Relaxed structures: CaMgSn6

One point defect at a time was put into CaMgSn6: Ca-on-Mg antisite; Ca vacancy; Sn vacancy (next to 2 Ca, 2 Mg and 8 Sn). The perfect cell has 32 atoms. Its lattice was held, and the atoms relaxed.

CaMgSn6 (P4/mmm), relaxed in r2SCAN:
{"group": "P4/mmm", "cell": {"a": 4.718, "c": 9.367}, "sites": [["Ca", "1a", 0, 0, 0], ["Mg", "1b", 0, 0, 0.5], ["Sn", "1c", 0.5, 0.5, 0], ["Sn", "1d", 0.5, 0.5, 0.5], ["Sn", "4i", 0, 0.5, 0.2597]]}

CaMgSn6 (P4/mmm), relaxed in PBEsol:
{"group": "P4/mmm", "cell": {"a": 4.67, "c": 9.322}, "sites": [["Ca", "1a", 0, 0, 0], ["Mg", "1b", 0, 0, 0.5], ["Sn", "1c", 0.5, 0.5, 0], ["Sn", "1d", 0.5, 0.5, 0.5], ["Sn", "4i", 0, 0.5, 0.2577]]}

A neutral Ca-on-Mg antisite in CaMgSn6 (P4/mmm), 32-atom cell, relaxed in r2SCAN:
{"group": "I4/mmm", "cell": {"a": 9.436, "c": 18.735}, "sites": [["Ca", "2a", 0, 0, 0], ["Ca", "4d", 0, 0.5, 0.25], ["Ca", "4e", 0, 0, 0.2496], ["Mg", "2b", 0, 0, 0.5], ["Mg", "4c", 0, 0.5, 0], ["Sn", "8f", 0.25, 0.25, 0.25], ["Sn", "8h", 0.246, 0.246, 0.5], ["Sn", "16n", 0, 0.2518, 0.3799], ["Sn", "16n", 0, 0.2561, 0.1227]]}

A neutral Ca-on-Mg antisite in CaMgSn6 (P4/mmm), 32-atom cell, relaxed in PBEsol:
{"group": "I4/mmm", "cell": {"a": 9.34, "c": 18.645}, "sites": [["Ca", "2a", 0, 0, 0], ["Ca", "4d", 0, 0.5, 0.25], ["Ca", "4e", 0, 0, 0.2498], ["Mg", "2b", 0, 0, 0.5], ["Mg", "4c", 0, 0.5, 0], ["Sn", "8f", 0.25, 0.25, 0.25], ["Sn", "8h", 0.2464, 0.2464, 0.5], ["Sn", "16n", 0, 0.2513, 0.3791], ["Sn", "16n", 0, 0.2548, 0.1232]]}

A neutral Ca vacancy in CaMgSn6 (P4/mmm), 32-atom cell, relaxed in r2SCAN:
{"group": "I4/mmm", "cell": {"a": 9.436, "c": 18.735}, "sites": [["Ca", "2b", 0, 0, 0.5], ["Ca", "4c", 0, 0.5, 0], ["Mg", "4d", 0, 0.5, 0.25], ["Mg", "4e", 0, 0, 0.2435], ["Sn", "8f", 0.25, 0.25, 0.25], ["Sn", "8h", 0.2392, 0.2392, 0], ["Sn", "16n", 0, 0.239, 0.1215], ["Sn", "16n", 0, 0.2493, 0.366]]}

A neutral Ca vacancy in CaMgSn6 (P4/mmm), 32-atom cell, relaxed in PBEsol:
{"group": "I4/mmm", "cell": {"a": 9.34, "c": 18.645}, "sites": [["Ca", "2b", 0, 0, 0.5], ["Ca", "4c", 0, 0.5, 0], ["Mg", "4d", 0, 0.5, 0.25], ["Mg", "4e", 0, 0, 0.2463], ["Sn", "8f", 0.25, 0.25, 0.25], ["Sn", "8h", 0.2416, 0.2416, 0], ["Sn", "16n", 0, 0.2412, 0.1225], ["Sn", "16n", 0, 0.2501, 0.3688]]}

A neutral Sn vacancy (next to 2 Ca, 2 Mg and 8 Sn) in CaMgSn6 (P4/mmm), 32-atom cell, relaxed in r2SCAN:
{"group": "Imm2", "cell": {"a": 9.436, "b": 9.436, "c": 18.735}, "sites": [["Ca", "4c", 0.2419, 0, 0.7524], ["Ca", "4c", 0.2474, 0, 0.2523], ["Mg", "4c", 0.2466, 0.5, 0.4998], ["Mg", "4c", 0.2473, 0.5, 0.0009], ["Sn", "2a", 0, 0, 0.1222], ["Sn", "2a", 0, 0, 0.6149], ["Sn", "2a", 0, 0, 0.8832], ["Sn", "2b", 0, 0.5, 0.1274], ["Sn", "2b", 0, 0.5, 0.3794], ["Sn", "2b", 0, 0.5, 0.6153], ["Sn", "2b", 0, 0.5, 0.8802], ["Sn", "4d", 0, 0.2419, 0.4931], ["Sn", "4d", 0, 0.2498, 0.9992], ["Sn", "4d", 0, 0.2524, 0.2506], ["Sn", "4d", 0, 0.2552, 0.7437], ["Sn", "8e", 0.2442, 0.2464, 0.3819], ["Sn", "8e", 0.2497, 0.2489, 0.1218]]}

A neutral Sn vacancy (next to 2 Ca, 2 Mg and 8 Sn) in CaMgSn6 (P4/mmm), 32-atom cell, relaxed in PBEsol:
{"group": "Imm2", "cell": {"a": 9.34, "b": 9.34, "c": 18.645}, "sites": [["Ca", "4c", 0.2466, 0, 0.7515], ["Ca", "4c", 0.2475, 0, 0.2508], ["Mg", "4c", 0.2477, 0, 0.4979], ["Mg", "4c", 0.2495, 0.5, 0.4983], ["Sn", "2a", 0, 0, 0.1219], ["Sn", "2a", 0, 0, 0.6198], ["Sn", "2a", 0, 0, 0.8798], ["Sn", "2b", 0, 0.5, 0.1257], ["Sn", "2b", 0, 0.5, 0.3797], ["Sn", "2b", 0, 0.5, 0.6166], ["Sn", "2b", 0, 0.5, 0.8788], ["Sn", "4d", 0, 0.2418, 0.4964], ["Sn", "4d", 0, 0.2507, 0.2533], ["Sn", "4d", 0, 0.2509, 0.0003], ["Sn", "4d", 0, 0.2529, 0.7492], ["Sn", "8e", 0.2444, 0.2464, 0.3794], ["Sn", "8e", 0.2498, 0.2502, 0.6215]]}
